ZrRu2Si2 (I4/mmm)

This crystal was derived from ZrNi2Si2 (I4/mmm) by replacing Ni by Ru.

How was it computed?
r2SCAN: meta-GGA DFT (our DFT code), gave the structure
PBEsol: plane-wave DFT (our DFT code), relaxed for itself

Computing times, on virtual CPUs of a shared AMD EPYC server
Method | k-points | One run
r2SCAN (our DFT code) | 11×11×11 | 50 s on 1 CPU
PBEsol (our DFT code) | 11×11×11 | 29 s on 1 CPU
OFR2 (VASP) | 11×11×11 | not given
LAK (VASP) | 11×11×11 | not given
HSE06 (our DFT code) | 9×9×9 | 37 s on 6 CPUs
PBEsol+DMFT (w2dynamics) | 12×12×12 | not given
One run is the wall time to compute the 5-atom cell from scratch, at fixed geometry with those k-points, plus any analysis of its bands, orbitals and charges, which differs between methods. DMFT's k-points and times are for primitive cells, which can have fewer atoms, and one run covers its bands and all the iterations of its loop.

The plasma energy is the unscreened one, from the bands' slopes on the Fermi surface, which was sampled on a fine grid of its own, and not on the k-mesh. It is not the plasmon's energy, which is shifted by transitions between bands. Among metals that have been measured, Drude fits to optical data mostly come within 10% of such values for simple and noble metals. They are up to about 40% lower for transition metals and their compounds, and lower still for strongly correlated ones. The mean over directions is a root mean square. The resistivity is only the part that phonons cause in a perfect, ordered crystal, by the Boltzmann equation with harmonic phonons and no thermal expansion. In tests, half of 74 compounds measured 1.1 to 2 times r2SCAN's value, or 1.2 to 2.1 times PBEsol's, in part from their defects. A quarter measured more, carbides often several times as much, and a few about a third less than was computed. The mean over directions is the inverse of the mean conductivity, and is near a polycrystal's value.

Where are the atoms?
The crystal is tetragonal (I4/mmm). Its primitive cell in extended XYZ format, in Å:
5
Lattice="0 -4.0783 0 -4.0783 0 0 2.0392 -2.0392 -4.6642" pbc="T T T"
Si -2.039 -2.039 -1.183
Si 0 -4.078 -3.481
Ru -2.039 -4.078 -2.332
Ru 0 -2.039 -2.332
Zr 0 0 0

What is known of its stability?
At 0 K, r2SCAN finds no imaginary vibration in a supercell of 320 atoms.

What does the calculation predict?
Formation energy (eV/atom): r2SCAN gives −0.842, PBEsol gives −0.811
Volume per atom (Å³): r2SCAN gives 15.52, PBEsol gives 15.31
Resistivity from phonons at 300 K (mean over directions), in μΩ cm: r2SCAN gives 20.5, PBEsol gives 22.6
Drude plasma energy (mean over directions), in eV: r2SCAN gives 5.15, PBEsol gives 4.96

It has no band gap in r2SCAN, and the states at the Fermi level are mainly Ru d and Zr d. It has none in HSE06 either. Dynamical mean-field theory (PBEsol+DMFT in w2dynamics; U = 4.7 eV and J = 0.62 eV on Ru d) describes the paramagnet at 600 K. Such results depend on U and J. The paramagnet is a Fermi liquid. It has a mass enhancement of 1.1 and no large unscreened d moment.